Relaxed structures: InGaO3

The Ga and In atoms of InGaO3 were arranged in different patterns on the sites that they share. All patterns used one cell of 20 atoms with 8 of these sites, and the atoms and the lattice relaxed.

InGaO3 (R3c), R3 order with 100% unlike pairs, relaxed in PBE (VASP):
{"group": "R3c", "cell": {"a": 5.33, "c": 14.044}, "sites": [["Ga", "6a", 0, 0, 0.3551], ["In", "6a", 0, 0, 0.1374], ["O", "18b", 0.0536, 0.3512, 0.4192]]}

InGaO3 (R3), R3 order with 88% unlike pairs, relaxed in PBE (VASP):
{"group": "R3", "cell": {"a": 5.336, "c": 28.281}, "sites": [["Ga", "3a", 0, 0, 0.323], ["Ga", "3a", 0, 0, 0.4282], ["Ga", "3a", 0, 0, 0.5708], ["Ga", "3a", 0, 0, 0.8215], ["In", "3a", 0, 0, 0.073], ["In", "3a", 0, 0, 0.1814], ["In", "3a", 0, 0, 0.6789], ["In", "3a", 0, 0, 0.9301], ["O", "9b", 0.0128, 0.6698, 0.7919], ["O", "9b", 0.0498, 0.6996, 0.2902], ["O", "9b", 0.0511, 0.354, 0.5407], ["O", "9b", 0.0564, 0.3845, 0.0416]]}

InGaO3 (R32), R3 order with 75% unlike pairs, relaxed in PBE (VASP):
{"group": "R32", "cell": {"a": 5.345, "c": 14.123}, "sites": [["Ga", "6c", 0, 0, 0.1052], ["In", "6c", 0, 0, 0.3922], ["O", "9d", 0, 0.7215, 0], ["O", "9e", 0, 0.3231, 0.5]]}
